Computed properties of Ca2Au2Al (C2/c)

The starting structure is a calculated one, made by putting other elements into a structure from the Materials Project or the Crystallography Open Database and relaxing it with the learned potential PET-OMat.

Method
The geometry is from r2SCAN (our DFT code, 500 eV cutoff) under symmetry constraints. Single-point runs followed with the hybrid HSE06 (our DFT code). Values from PBEsol (our DFT code) and the machine-learned potential PET-OMat-S follow a separate relaxation.

Computing times, on virtual CPUs of a shared AMD EPYC server
Method | k-points | One run
r2SCAN (our DFT code) | 7×7×4 | 1.7 min on 1 CPU
r2SCAN (VASP) | 7×7×4 | not given
PBEsol (our DFT code) | 7×7×4 | 59 s on 1 CPU
r2SCAN+SOC (our DFT code) | 7×7×4 | 1.7 min on 2 CPUs
r2SCAN-L (VASP) | 7×7×4 | not given
HSE06 (our DFT code) | 7×7×4 | 48 s on 8 CPUs
PET-OMat-S | n/a | under 1 s on 1 CPU
One run is the wall time to compute the 10-atom cell from scratch, at fixed geometry with those k-points, plus any analysis of its bands, orbitals and charges, which differs between methods.

HSE06 tends to make a metal's bands too wide and its moments too large, so a GGA is often nearer to measurement. The density of states is a broadened average over interpolated bands, and can be 20% or more from the value at the Fermi level itself.

Structure
The crystal is monoclinic (C2/c). Its primitive cell in POSCAR format:
Ca2Au2Al
1.0
5.1855 -2.924 0.004
5.1855 2.924 0.004
-1.7916 0 7.6985
Al Ca Au
2 4 4
Direct
0.3737 0.6263 0.75
0.6263 0.3737 0.25
0.0196 0.2832 0.6514
0.9804 0.7168 0.3486
0.7168 0.9804 0.8486
0.2832 0.0196 0.1514
0.7675 0.4903 0.0028
0.2325 0.5097 0.9972
0.5097 0.2325 0.4972
0.4903 0.7675 0.5028

Properties
Property | r2SCAN | HSE06 | PBEsol | PET-OMat-S
Formation energy (eV/atom) | −0.741 | n/a | −0.691 | −0.723
Volume per atom (Å³) | 23.35 | n/a | 22.77 | 23.86
Bulk modulus (GPa) | n/a | n/a | 60 | 54
Density of states at E_F (states/eV per atom) | 0.52 | 0.45 | 0.58 | n/a
Highest phonon at Γ (cm⁻¹) | n/a | n/a | 295 | 283

It has no band gap in r2SCAN. It has none in HSE06 either.

Stability
At 0 K, PBEsol finds no imaginary vibration at the zone centre.